In4AlGaN6 (Pc)

In4AlGaN6 was built from In2GaAs3 (P3m1; itself made from InAs by substitution) by replacing As by N, then making a 2 + 2 superlattice of Ga and Al (11-20) planes ({110} on the underlying cubic axes).

Method
PBEsol: plane-wave DFT (VASP), gave the structure
PET-OMAD-S+D3(BJ): machine-learned potential, relaxed for itself

Computing times, on virtual CPUs of a shared server
Method | k-points | One run
PBEsol (VASP) | 4×3×3 | 5.1 min on 4 CPUs
PET-OMAD-S+D3(BJ) | n/a | under 1 s on 1 CPU
One run is the wall time to compute the 24-atom cell from scratch, at fixed geometry with those k-points, plus any analysis of its bands, orbitals and charges, which differs between methods.

Structure
Monoclinic, Pc (No. 7), with a = 8.384 Å, b = 6.789 Å, c = 5.877 Å, β = 90.0°
Al 2a (0.086, 0.124, 0.167)
Ga 2a (0.086, 0.626, 0.167)
N 2a (0.021, 0.118, 0.495), 2a (0.019, 0.369, 0.005), 2a (0.309, 0.125, 0.167), 2a (0.315, 0.625, 0.167), 2a (0.662, 0.125, 0.833), 2a (0.664, 0.375, 0.334)
In 2a (0.407, 0.124, 0.834), 2a (0.409, 0.374, 0.332), 2a (0.761, 0.124, 0.500), 2a (0.760, 0.626, 1/2)

Al has 4 N at 1.87 to 2.00 Å; In has 4 N at 2.12 to 2.18 Å; Ga has 4 N at 1.92 to 2.08 Å.

Properties
Property | PBEsol | PET-OMAD-S+D3(BJ)
Band gap (eV) | 0.13 | n/a
Formation energy (eV/atom) | −0.285 | −0.335
Volume per atom (Å³) | 13.94 | 13.70
Bulk modulus (GPa) | n/a | 152

The PBEsol gap is so narrow that the bands may be crossed or inverted.

Stability
At 0 K, PET-OMAD-S+D3(BJ) finds no imaginary vibration at the zone centre.